Relaxed structures: MoSTe

In MoSTe, one Te atom in 8 was replaced by Se, Sb or Bi. All runs used one cell of 24 atoms, in which the atoms and the lattice relaxed.

Se substituting for Te in MoSTe (P-3m1), 1 in 8, relaxed in PBE+D3(BJ) (VASP):
{"group": "P3m1", "cell": {"a": 6.608, "c": 12.906}, "sites": [["Mo", "1a", 0, 0, 0.7255], ["Mo", "1b", "1/3", "2/3", 0.2729], ["Mo", "3d", 0.3289, 0.1645, 0.2721], ["Mo", "3d", 0.5002, 0.0004, 0.7261], ["S", "1a", 0, 0, 0.3896], ["S", "1b", "1/3", "2/3", 0.6113], ["S", "3d", 0.3338, 0.1669, 0.6111], ["S", "3d", 0.5006, 0.0011, 0.3868], ["Se", "1a", 0, 0, 0.1406], ["Te", "1b", "1/3", "2/3", 0.8743], ["Te", "3d", 0.0001, 0.5, 0.1243], ["Te", "3d", 0.3321, 0.166, 0.8748]]}

Sb substituting for Te in MoSTe (P-3m1), 1 in 8, relaxed in PBE+D3(BJ) (VASP):
{"group": "P3m1", "cell": {"a": 6.641, "c": 12.832}, "sites": [["Mo", "1a", 0, 0, 0.7249], ["Mo", "1b", "1/3", "2/3", 0.2765], ["Mo", "3d", 0.3323, 0.1661, 0.2772], ["Mo", "3d", 0.5001, 0.0002, 0.7241], ["S", "1a", 0, 0, 0.389], ["S", "1b", "1/3", "2/3", 0.6102], ["S", "3d", 0.0011, 0.5006, 0.3888], ["S", "3d", 0.3329, 0.1664, 0.6103], ["Sb", "1a", 0, 0, 0.1208], ["Te", "1b", "1/3", "2/3", 0.8737], ["Te", "3d", 0.3339, 0.1669, 0.8742], ["Te", "3d", 0.5003, 0.0007, 0.127]]}

Bi substituting for Te in MoSTe (P-3m1), 1 in 8, relaxed in PBE+D3(BJ) (VASP):
{"group": "P3m1", "cell": {"a": 6.656, "c": 12.898}, "sites": [["Bi", "1a", 0, 0, 0.1144], ["Mo", "1a", 0, 0, 0.7242], ["Mo", "1b", "1/3", "2/3", 0.278], ["Mo", "3d", 0.0002, 0.5001, 0.7234], ["Mo", "3d", 0.3333, 0.1667, 0.2791], ["S", "1a", 0, 0, 0.3888], ["S", "1b", "1/3", "2/3", 0.61], ["S", "3d", 0.0009, 0.5005, 0.3897], ["S", "3d", 0.3329, 0.1664, 0.6103], ["Te", "1b", "1/3", "2/3", 0.8724], ["Te", "3d", 0.3345, 0.1673, 0.8722], ["Te", "3d", 0.5004, 0.0008, 0.1295]]}
